Relaxed structures: MgSiO3

The amount of Fe in MgSiO3 was varied, by putting it in place of one Si atom in cells of 70, 40 and 20 atoms. In each cell the atoms and the lattice relaxed.

MgSiO3 (R-3), relaxed in HISS:
{"group": "R-3", "cell": {"a": 4.703, "c": 13.508}, "sites": [["Mg", "6c", 0, 0, 0.1402], ["O", "18f", 0.0112, 0.3811, 0.9268], ["Si", "6c", 0, 0, 0.3419]]}

Fe substituting for Si in MgSiO3 (R-3), 7.14% Fe, spin-polarized, relaxed in r2SCAN (doubtful: the run may have ended in a false, metastable or unconverged electronic or spin state):
{"group": "R3", "cell": {"a": 12.57, "c": 13.57}, "sites": [["Fe", "3a", 0, 0, 0.6548], ["Mg", "3a", 0, 0, 0.14], ["Mg", "3a", 0, 0, 0.859], ["Mg", "9b", 0.0474, 0.2398, 0.5256], ["Mg", "9b", 0.0491, 0.2386, 0.8068], ["Mg", "9b", 0.1419, 0.7154, 0.1396], ["Mg", "9b", 0.1449, 0.7148, 0.8598], ["O", "9b", 0.0064, 0.659, 0.2607], ["O", "9b", 0.0184, 0.3433, 0.0736], ["O", "9b", 0.0295, 0.885, 0.5904], ["O", "9b", 0.0355, 0.58, 0.4068], ["O", "9b", 0.0414, 0.5545, 0.073], ["O", "9b", 0.0568, 0.9246, 0.2597], ["O", "9b", 0.0583, 0.8972, 0.9264], ["O", "9b", 0.0676, 0.5808, 0.7406], ["O", "9b", 0.1235, 0.3705, 0.9265], ["O", "9b", 0.1345, 0.0295, 0.407], ["O", "9b", 0.1405, 0.0637, 0.7443], ["O", "9b", 0.1521, 0.3998, 0.5935], ["O", "9b", 0.1524, 0.3712, 0.2599], ["O", "9b", 0.1613, 0.0577, 0.0737], ["Si", "3a", 0, 0, 0.3425], ["Si", "9b", 0.0467, 0.2376, 0.0089], ["Si", "9b", 0.0472, 0.2376, 0.3243], ["Si", "9b", 0.1394, 0.7146, 0.3423], ["Si", "9b", 0.143, 0.713, 0.6577]]}

Fe substituting for Si in MgSiO3 (R-3), 7.14% Fe, spin-polarized, relaxed in PBEsol (doubtful):
{"group": "R3", "cell": {"a": 12.588, "c": 13.591}, "sites": [["Fe", "3a", 0, 0, 0.6604], ["Mg", "3a", 0, 0, 0.1395], ["Mg", "3a", 0, 0, 0.8592], ["Mg", "9b", 0.0473, 0.2379, 0.5268], ["Mg", "9b", 0.0488, 0.2392, 0.8065], ["Mg", "9b", 0.1425, 0.7151, 0.1392], ["Mg", "9b", 0.144, 0.7144, 0.8601], ["O", "9b", 0.0081, 0.6583, 0.2597], ["O", "9b", 0.019, 0.3436, 0.0737], ["O", "9b", 0.0278, 0.8879, 0.592], ["O", "9b", 0.036, 0.58, 0.4071], ["O", "9b", 0.0403, 0.5536, 0.0734], ["O", "9b", 0.0567, 0.9244, 0.2594], ["O", "9b", 0.0582, 0.8967, 0.926], ["O", "9b", 0.0674, 0.5813, 0.7405], ["O", "9b", 0.1237, 0.3706, 0.9262], ["O", "9b", 0.1342, 0.0289, 0.4072], ["O", "9b", 0.1379, 0.0614, 0.7432], ["O", "9b", 0.1518, 0.3998, 0.5929], ["O", "9b", 0.1526, 0.3712, 0.2594], ["O", "9b", 0.1617, 0.0578, 0.0736], ["Si", "3a", 0, 0, 0.3422], ["Si", "9b", 0.0472, 0.2379, 0.0086], ["Si", "9b", 0.0473, 0.2377, 0.3245], ["Si", "9b", 0.1405, 0.7143, 0.3417], ["Si", "9b", 0.1431, 0.7136, 0.6577]]}

Fe substituting for Si in MgSiO3 (R-3), 7.14% Fe, spin-polarized, relaxed in r2SCAN+rVV10 (doubtful: the run may have ended in a false, metastable or unconverged electronic or spin state):
{"group": "R3", "cell": {"a": 12.551, "c": 13.53}, "sites": [["Fe", "3a", 0, 0, 0.3453], ["Mg", "3a", 0, 0, 0.1413], ["Mg", "3a", 0, 0, 0.8599], ["Mg", "9b", 0.0481, 0.8116, 0.8071], ["Mg", "9b", 0.0487, 0.8085, 0.5268], ["Mg", "9b", 0.1409, 0.4269, 0.1412], ["Mg", "9b", 0.1438, 0.428, 0.8598], ["O", "9b", 0.0083, 0.3234, 0.5929], ["O", "9b", 0.014, 0.6742, 0.0729], ["O", "9b", 0.0297, 0.1346, 0.5928], ["O", "9b", 0.0372, 0.4569, 0.407], ["O", "9b", 0.038, 0.4858, 0.0736], ["O", "9b", 0.0577, 0.1612, 0.9262], ["O", "9b", 0.0636, 0.1404, 0.2555], ["O", "9b", 0.0663, 0.4854, 0.74], ["O", "9b", 0.1223, 0.7534, 0.9263], ["O", "9b", 0.1323, 0.0755, 0.7405], ["O", "9b", 0.1445, 0.1149, 0.4097], ["O", "9b", 0.1534, 0.7526, 0.5926], ["O", "9b", 0.1536, 0.7788, 0.2601], ["O", "9b", 0.161, 0.1027, 0.0737], ["Si", "3a", 0, 0, 0.6573], ["Si", "9b", 0.0463, 0.8096, 0.0091], ["Si", "9b", 0.0479, 0.8061, 0.3242], ["Si", "9b", 0.1425, 0.4291, 0.6576], ["Si", "9b", 0.143, 0.4291, 0.3425]]}

Fe substituting for Si in MgSiO3 (R-3), 12.5% Fe, spin-polarized, relaxed in r2SCAN (doubtful: the run may have ended in a false, metastable or unconverged electronic or spin state):
{"group": "R3", "cell": {"a": 9.532, "c": 13.577}, "sites": [["Fe", "3a", 0, 0, 0.6543], ["Mg", "3a", 0, 0, 0.1407], ["Mg", "3a", 0, 0, 0.8583], ["Mg", "9b", 0.0029, 0.5029, 0.8592], ["Mg", "9b", 0.1659, 0.3343, 0.4724], ["O", "9b", 0.0068, 0.8174, 0.074], ["O", "9b", 0.0072, 0.3151, 0.073], ["O", "9b", 0.0236, 0.6721, 0.5942], ["O", "9b", 0.0257, 0.8537, 0.7441], ["O", "9b", 0.0276, 0.1868, 0.5901], ["O", "9b", 0.151, 0.4808, 0.5938], ["O", "9b", 0.161, 0.019, 0.26], ["O", "9b", 0.1721, 0.1486, 0.4073], ["Si", "3a", 0, 0, 0.3428], ["Si", "9b", 0.1663, 0.833, 0.9911], ["Si", "9b", 0.1685, 0.3383, 0.6756]]}

Fe substituting for Si in MgSiO3 (R-3), 12.5% Fe, spin-polarized, relaxed in PBEsol (doubtful):
{"group": "R3", "cell": {"a": 9.533, "c": 13.59}, "sites": [["Fe", "3a", 0, 0, 0.6599], ["Mg", "3a", 0, 0, 0.1399], ["Mg", "3a", 0, 0, 0.8587], ["Mg", "9b", 0.0003, 0.4991, 0.139], ["Mg", "9b", 0.0005, 0.5011, 0.8602], ["O", "9b", 0.0064, 0.8163, 0.0737], ["O", "9b", 0.0069, 0.3148, 0.0735], ["O", "9b", 0.0233, 0.855, 0.7429], ["O", "9b", 0.024, 0.672, 0.593], ["O", "9b", 0.0278, 0.1817, 0.5918], ["O", "9b", 0.1496, 0.4784, 0.5928], ["O", "9b", 0.1607, 0.0184, 0.2596], ["O", "9b", 0.1724, 0.1483, 0.4072], ["Si", "3a", 0, 0, 0.3423], ["Si", "9b", 0.1665, 0.8331, 0.9911], ["Si", "9b", 0.1677, 0.3366, 0.6749]]}

Fe substituting for Si in MgSiO3 (R-3), 12.5% Fe, spin-polarized, relaxed in r2SCAN+rVV10 (doubtful: the run may have ended in a false, metastable or unconverged electronic or spin state):
{"group": "R3", "cell": {"a": 9.518, "c": 13.536}, "sites": [["Fe", "3a", 0, 0, 0.6541], ["Mg", "3a", 0, 0, 0.1408], ["Mg", "3a", 0, 0, 0.858], ["Mg", "9b", 0.0029, 0.5029, 0.8591], ["Mg", "9b", 0.166, 0.3344, 0.4726], ["O", "9b", 0.0068, 0.8175, 0.0741], ["O", "9b", 0.0073, 0.3152, 0.0732], ["O", "9b", 0.0236, 0.6722, 0.594], ["O", "9b", 0.0257, 0.8537, 0.7443], ["O", "9b", 0.0273, 0.1867, 0.59], ["O", "9b", 0.1511, 0.4808, 0.5936], ["O", "9b", 0.161, 0.019, 0.2597], ["O", "9b", 0.1721, 0.1488, 0.4075], ["Si", "3a", 0, 0, 0.3429], ["Si", "9b", 0.1663, 0.8329, 0.9909], ["Si", "9b", 0.1685, 0.3383, 0.6758]]}

Fe substituting for Si in MgSiO3 (R-3), 25% Fe, spin-polarized, relaxed in r2SCAN (doubtful: the run may have ended in a false, metastable or unconverged electronic or spin state):
20
Lattice="-4.7997 0 0 -2.3999 -4.1567 0 0 2.7711 9.063" pbc="T T T"
Si -2.4 -1.386 0.121
O -3.345 -2.611 0.995
O -5.666 -1.591 0.995
O -2.989 0.046 0.995
Mg -4.8 0 1.871
Mg -4.8 -2.771 2.583
O -6.547 -2.917 3.508
O -4.053 -1.185 3.508
O -1.4 -0.055 3.508
Fe -2.4 -1.386 4.367
Si -4.8 0 4.67
O -5.684 -1.198 5.592
O -3.32 -0.167 5.592
O -0.595 1.365 5.592
Mg -2.4 1.386 6.447
Mg -2.4 -1.386 7.148
O -4.198 -1.436 8.071
O -1.544 0.197 8.071
O -3.857 1.239 8.071
Si -4.8 0 8.928

Fe substituting for Si in MgSiO3 (R-3), 25% Fe, spin-polarized, relaxed in PBEsol (doubtful):
20
Lattice="-4.7856 0 0 -2.3928 -4.1444 0 0 2.763 9.0597" pbc="T T T"
Si -2.393 -1.381 0.119
O -3.337 -2.606 0.996
O -5.646 -1.587 0.996
O -2.981 0.048 0.996
Mg -4.786 0 1.871
Mg -4.786 -2.763 2.617
O -6.557 -2.87 3.516
O -3.993 -1.175 3.516
O -1.414 -0.099 3.516
Fe -2.393 -1.381 4.437
Si -4.786 0 4.635
O -5.685 -1.208 5.566
O -3.29 -0.175 5.566
O -0.597 1.383 5.566
Mg -2.393 1.381 6.439
Mg -2.393 -1.381 7.147
O -4.189 -1.432 8.055
O -1.538 0.199 8.055
O -3.844 1.232 8.055
Si -4.786 0 8.931

Fe substituting for Si in MgSiO3 (R-3), 25% Fe, spin-polarized, relaxed in r2SCAN+rVV10 (doubtful: the run may have ended in a false, metastable or unconverged electronic or spin state):
20
Lattice="-4.7919 0 0 -2.396 -4.1499 0 0 2.7666 9.0355" pbc="T T T"
Si -2.396 -1.383 0.122
O -3.339 -2.608 0.995
O -5.656 -1.587 0.995
O -2.985 0.046 0.995
Mg -4.792 0 1.867
Mg -4.792 -2.767 2.573
O -6.535 -2.912 3.495
O -4.047 -1.184 3.495
O -1.398 -0.053 3.495
Fe -2.396 -1.383 4.351
Si -4.792 0 4.658
O -5.675 -1.197 5.577
O -3.314 -0.166 5.577
O -0.595 1.363 5.577
Mg -2.396 1.383 6.429
Mg -2.396 -1.383 7.123
O -4.19 -1.434 8.044
O -1.542 0.196 8.044
O -3.851 1.238 8.044
Si -4.792 0 8.898
